SrCa2Ga2 (I4/mmm)

The starting structure is a calculated one from the Alexandria database (agm002914199).

We optimised the atoms and lattice with plane-wave r2SCAN in our DFT code, keeping the symmetry. We then ran the hybrid HSE06 (our DFT code) on the result. For comparison we relaxed it with PBEsol (our DFT code) and the machine-learned potential PET-MAD-S 1.6.

Computing times, on virtual CPUs of a shared AMD EPYC server
Method | k-points | One run
r2SCAN (our DFT code) | 8×8×8 | 38 s on 1 CPU
r2SCAN (GPAW) | 8×8×8 | not given
PBEsol (our DFT code) | 8×8×8 | 26 s on 1 CPU
r2SCAN+SOC (our DFT code) | 8×8×8 | 79 s on 1 CPU
SCAN+rVV10 (VASP) | 8×8×8 | not given
HSE06 (our DFT code) | 8×8×8 | 35 s on 8 CPUs
HSEsol (our DFT code) | 8×8×8 | 39 s on 8 CPUs
PET-MAD-S 1.6 | n/a | under 1 s on 1 CPU
One run is the wall time to compute the 5-atom cell from scratch, at fixed geometry with those k-points, plus any analysis of its bands, orbitals and charges, which differs between methods.

HSE06 tends to make a metal's bands too wide and its moments too large, so a GGA is often nearer to measurement. The density of states is a broadened average over interpolated bands, and can be 20% or more from the value at the Fermi level itself.

data_SrCa2Ga2
_symmetry_space_group_name_H-M 'I4/mmm'
_symmetry_Int_Tables_number 139
_cell_length_a 4.889
_cell_length_b 4.889
_cell_length_c 12.997
_cell_angle_alpha 90
_cell_angle_beta 90
_cell_angle_gamma 90
loop_
_atom_site_label
_atom_site_fract_x
_atom_site_fract_y
_atom_site_fract_z
Ca1 0 0.5 0.25
Ga1 0 0 0.4058
Sr1 0 0 0

At 0 K, PBEsol finds no imaginary vibration at the zone centre.

Property | r2SCAN | HSE06 | PBEsol | PET-MAD-S 1.6
Formation energy (eV/atom) | −0.345 | n/a | −0.296 | −0.375
Volume per atom (Å³) | 31.06 | n/a | 30.02 | 30.91
Bulk modulus (GPa) | n/a | n/a | 31 | 32
Density of states at E_F (states/eV per atom) | 0.74 | 0.62 | 0.84 | n/a
Shear modulus (GPa) | n/a | n/a | 16 | 16
Debye temperature from elasticity (K) | n/a | n/a | 235 | 233
Highest phonon at Γ (cm⁻¹) | n/a | n/a | 216 | 232

It has no band gap in r2SCAN. It has none in HSE06 or HSEsol either.